TiZrTaS6 (P3m1)

This crystal was modelled from TiSnTaS6 (P3m1; itself made from SnS2 by substitution) by replacing Sn by Zr.

The geometry is from rVV10 (our DFT code, 420 eV cutoff) under symmetry constraints. Values from the hybrid HSE06+D3(BJ) (our DFT code) and r2SCAN+D3(BJ) (our DFT code) follow a separate relaxation.

Computing times, on virtual CPUs of a shared Intel Xeon server
Method | k-points | One run
rVV10 (our DFT code) | 10×10×2 | 64 s on 1 CPU
r2SCAN+D3(BJ) (our DFT code) | 10×10×2 | 61 s on 1 CPU
HSE06+D3(BJ) (our DFT code) | 10×10×2 | 90 s on 4 CPUs
RPA@r2SCAN (VASP) | n/a | not given
One run is the wall time to compute the 9-atom cell from scratch, at fixed geometry with those k-points, plus any analysis of its bands, orbitals and charges, which differs between methods. The RPA's time for a cell covers about twenty starts of its program, on the primitive cell and several k-meshes, which count as one run.

The formation energy's elemental references include the S8 molecule. HSE06+D3(BJ) (our DFT code): In tests on layered crystals, this functional made a layer's own lattice about 1% too small, and put the layers about 3% too close. HSE06+D3(BJ) tends to make a metal's bands too wide and its moments too large, so a GGA is often nearer to measurement. The density of states is a broadened average over interpolated bands, and can be 20% or more from the value at the Fermi level itself. The geometry comes from the rVV10 functional, which tends to make lattice constants too large, by up to about 3%.

The crystal is trigonal (P3m1). Its primitive cell in JSON:
{"lattice_angstrom": [[3.5203, 0.0, 0.0], [-1.7601, 3.0486, 0.0], [0.0, 0.0, 17.4502]], "species": ["S", "S", "S", "S", "S", "S", "Ti", "Zr", "Ta"], "fractional": [[0.3333, 0.6667, 0.0869], [0.6667, 0.3333, 0.251], [0.3333, 0.6667, 0.4217], [0.6667, 0.3333, 0.5854], [0.3333, 0.6667, 0.745], [0.6667, 0.3333, 0.9099], [0.0, 0.0, 0.6655], [0.0, 0.0, 0.9982], [0.0, 0.0, 0.3364]]}

Method | Formation energy (eV/atom) | Volume per atom (Å³) | Bulk modulus (GPa) | Density of states at E_F (states/eV per atom)
rVV10 | −1.400 | 20.81 | 43 | 0.37
HSE06+D3(BJ) | −1.530 | 18.97 | n/a | 0.25
r2SCAN+D3(BJ) | −1.544 | 20.31 | 43 | 0.33

It has no band gap in rVV10, and the states at the Fermi level are mainly Ta d and Ti d. It has none in HSE06+D3(BJ) either.

At 0 K, rVV10 finds no imaginary vibration at the zone centre. The RPA's numerical error is about 5 meV per atom in a crystal with a clear gap and 15 in one without, or at times three times that, so it doesn't resolve smaller differences. In RPA@r2SCAN (VASP), at the rVV10 geometry and so with some strain energy, this crystal's formation energy from the elements is −1.471 eV/atom.